ZrSc7N8 (Fm-3m)

This crystal was built from HfN (Fm-3m) by replacing Hf by Sc, then replacing 12.5% of the Sc by Zr in an ordered pattern.

We optimised the atoms and lattice with plane-wave PBE in GPAW, keeping the symmetry. For comparison we relaxed it with the machine-learned potential MACE-MPA-0.

Computing times, on virtual CPUs of a shared server
Method | k-points | One run
PBE (GPAW) | 6×6×6 | 14 min on 8 CPUs
MACE-MPA-0 | n/a | under 1 s on 1 CPU
One run is the wall time to compute the 16-atom cell from scratch, at fixed geometry with those k-points, plus any analysis of its bands, orbitals and charges, which differs between methods.

The density of states is a broadened average over interpolated bands, and can be 20% or more from the value at the Fermi level itself.

data_ZrSc7N8
_symmetry_space_group_name_H-M 'Fm-3m'
_symmetry_Int_Tables_number 225
_cell_length_a 9.027
_cell_length_b 9.027
_cell_length_c 9.027
_cell_angle_alpha 90
_cell_angle_beta 90
_cell_angle_gamma 90
loop_
_atom_site_label
_atom_site_fract_x
_atom_site_fract_y
_atom_site_fract_z
N1 0.25 0.25 0.25
N2 0 0 0.2487
Zr1 0 0 0
Sc1 0 0.25 0.25
Sc2 0 0 0.5

Property | Method and value
Formation energy (eV/atom) | PBE gives −1.931, MACE-MPA-0 gives −1.969
Volume per atom (Å³) | PBE gives 11.49, MACE-MPA-0 gives 11.57
Bulk modulus (GPa) | MACE-MPA-0 gives 202
Density of states within 0.4 eV of E_F (states/eV per atom) | PBE gives 0.10

It has no band gap in PBE, and the states at the Fermi level are mainly Sc d.

At 0 K, MACE-MPA-0 finds no imaginary vibration at the zone centre. Its PBE energy of mixing from ScN and ZrN in the Fm-3m structure is −33 meV/atom.